Orthorhombic HfZr3S8 from first principles

This crystal was built from HfZr3O8 (Amm2; itself made from ZrO2 by substitution) by replacing O by S.

VASP relaxed the cell in PBE, with PBE PAW potentials (S, Zr_sv, Hf_pv), a 520 eV cutoff, Gaussian smearing of 0.02 eV. That geometry also served for the hybrid PBE0@PBE (GPAW). A copy was also relaxed with the machine-learned potential MACE-MPA-0+D3(BJ).

Computing times, on virtual CPUs of a shared server
Method | k-points | One run
PBE (VASP) | 6×4×4 | not given
r2SCAN (VASP) | 6×4×4 | not given
PBE0@PBE (GPAW) | 4×2×2 | 3.6 min on 4 CPUs
MACE-MPA-0+D3(BJ) | n/a | under 1 s on 1 CPU
One run is the wall time to compute the 12-atom cell from scratch, at fixed geometry with those k-points, plus any analysis of its bands, orbitals and charges, which differs between methods.

A machine-learned potential finds that this structure, once disturbed, distorts and gains at least 190 meV per atom. The formation energy's elemental references include the S8 molecule.

The crystal is orthorhombic (Amm2). Its primitive cell in POSCAR format:
HfZr3S8
1.0
4.4118 0 0
0 4.3993 6.4066
0 -4.3993 6.4066
S Zr Hf
8 3 1
Direct
0 0.1004 0.1004
0 0.8504 0.8504
0.5 0.1522 0.6486
0.5 0.4038 0.8954
0 0.5985 0.5985
0 0.3505 0.3505
0.5 0.6486 0.1522
0.5 0.8954 0.4038
0 0.4997 0.0001
0.5 0.9997 0.9997
0 0.0001 0.4997
0.5 0.5007 0.5007

Band gap (eV): PBE gives 0.86, PBE0@PBE gives 2.56
Formation energy (eV/atom): PBE gives −1.323, MACE-MPA-0+D3(BJ) gives −1.461
Volume per atom (Å³): PBE gives 20.72, MACE-MPA-0+D3(BJ) gives 20.24
Harmonic-mean electron mass (m_e): PBE gives 0.196

In PBE the gap is indirect; the valence edge is mainly S p; the conduction edge is mainly Zr d.

At 0 K, MACE-MPA-0+D3(BJ) finds it unstable against strain.